Relaxed structures: AgCuAu2Sn2

Films of AgCuAu2Sn2 with (100) faces were cut to different thicknesses. Each has the bulk's composition, and bare surfaces. Indices refer to the conventional cell of the ordered crystal (Immm). On the tetragonal axes of the simpler crystal in which Cu and Ag aren't told apart, (100) is of the type {100}. The in-plane lattice was held at the bulk's, and all atoms relaxed.

AgCuAu2Sn2 (Immm), relaxed in PBE (VASP):
{"group": "Immm", "cell": {"a": 4.028, "b": 4.277, "c": 13.846}, "sites": [["Ag", "2d", 0, 0.5, 0], ["Au", "4i", 0, 0, 0.1349], ["Cu", "2b", 0, 0.5, 0.5], ["Sn", "4i", 0, 0, 0.3364]]}

The (100) surface of AgCuAu2Sn2 (Immm), 4.1 Å film, relaxed in PBE (VASP):
12
Lattice="4.2771 0 0 0 13.8465 0 0 0 15.0258" pbc="T T F"
Sn 2.139 1.684 5.833
Sn 2.139 12.163 5.833
Cu 0 0 6.624
Ag 0 6.923 6.816
Au 0 2.574 7.374
Au 0 11.272 7.374
Au 2.139 4.349 7.652
Au 2.139 9.498 7.652
Ag 2.139 0 8.209
Cu 2.139 6.923 8.402
Sn 0 5.239 9.192
Sn 0 8.607 9.192

The (100) surface of AgCuAu2Sn2 (Immm), 6.1 Å film, relaxed in PBE (VASP):
18
Lattice="4.2771 0 0 0 13.8465 0 0 0 17.0515" pbc="T T F"
Sn 2.139 2.174 6.518
Sn 2.139 11.673 6.518
Ag 0 6.923 6.649
Cu 0 0 6.694
Au 2.139 4.965 6.674
Au 2.139 8.882 6.674
Ag 2.139 0 8.526
Au 0 1.919 8.526
Sn 0 4.619 8.526
Cu 2.139 6.923 8.526
Sn 0 9.228 8.526
Au 0 11.927 8.526
Cu 0 0 10.358
Au 2.139 4.965 10.377
Ag 0 6.923 10.402
Au 2.139 8.882 10.377
Sn 2.139 2.174 10.534
Sn 2.139 11.673 10.534

The (100) surface of AgCuAu2Sn2 (Immm), 8.1 Å film, relaxed in PBE (VASP):
24
Lattice="4.2771 0 0 0 13.8465 0 0 0 19.0773" pbc="T T F"
Ag 0 6.923 6.524
Sn 2.139 1.845 6.607
Au 2.139 4.766 6.594
Au 2.139 9.081 6.594
Sn 2.139 12.001 6.607
Cu 0 0 6.757
Cu 2.139 6.923 8.197
Sn 0 4.538 8.381
Sn 0 9.309 8.381
Au 0 1.813 8.704
Au 0 12.033 8.704
Ag 2.139 0 9.081
Ag 0 6.923 9.997
Au 2.139 5.11 10.373
Au 2.139 8.736 10.373
Sn 2.139 2.386 10.696
Sn 2.139 11.461 10.696
Cu 0 0 10.881
Cu 2.139 6.923 12.32
Au 0 2.158 12.484
Sn 0 5.078 12.471
Sn 0 8.768 12.471
Au 0 11.689 12.484
Ag 2.139 0 12.553
